Crystal record: Ge5Si8C (R3m)

This crystal was built from Sn5Si8C (R3m; itself made from Si by substitution) by replacing Sn by Ge.

How was it computed?
Structure relaxed by r2SCAN in the program VASP. Relaxed separately: the machine-learned potential SevenNet-0.

Computing times, on virtual CPUs of a shared Intel Xeon server
Method | k-points | One run
r2SCAN (VASP) | 8×8×8 | 3 min on 12 CPUs
r2SCAN+rVV10 (VASP) | 8×8×8 | 32 min on 6 CPUs
SevenNet-0 | n/a | under 1 s on 1 CPU
One run is the wall time to compute the 14-atom cell from scratch, at fixed geometry with those k-points, plus any analysis of its bands, orbitals and charges, which differs between methods.

The formation energy's elemental references include diamond-cubic C. The density of states is a broadened average over interpolated bands, and can be 20% or more from the value at the Fermi level itself.

Where are the atoms?
The crystal is trigonal (R3m). Its primitive cell in fractional coordinates:
a, b, c = 3.812, 3.812, 21.95 Å; α, β, γ = 94.98°, 90°, 120°
C 0.7862 0.5723 0.3585
Si 0.0385 0.0769 0.1154
Si 0.4611 0.9222 0.3833
Si 0.4968 0.9935 0.4903
Si 0.8916 0.7831 0.6747
Si 0.2128 0.4256 0.6384
Si 0.6063 0.2126 0.819
Si 0.9275 0.855 0.7825
Si 0.6422 0.2843 0.9265
Ge 0.359 0.718 0.077
Ge 0.7555 0.5111 0.2666
Ge 0.0748 0.1496 0.2244
Ge 0.1762 0.3524 0.5286
Ge 0.3216 0.6432 0.9649

What is known of its stability?
At 0 K, SevenNet-0 finds it unstable, with imaginary vibration in a supercell of 56 atoms (down to 181i cm⁻¹). In r2SCAN it is unstable against its elements.

What does the calculation predict?
Property | r2SCAN | SevenNet-0
Formation energy (eV/atom) | 0.193 | 0.165
Volume per atom (Å³) | 19.63 | 19.96
Bulk modulus (GPa) | n/a | 76
Density of states within 0.4 eV of E_F (states/eV per atom) | 0.05 | n/a

It has no band gap in r2SCAN.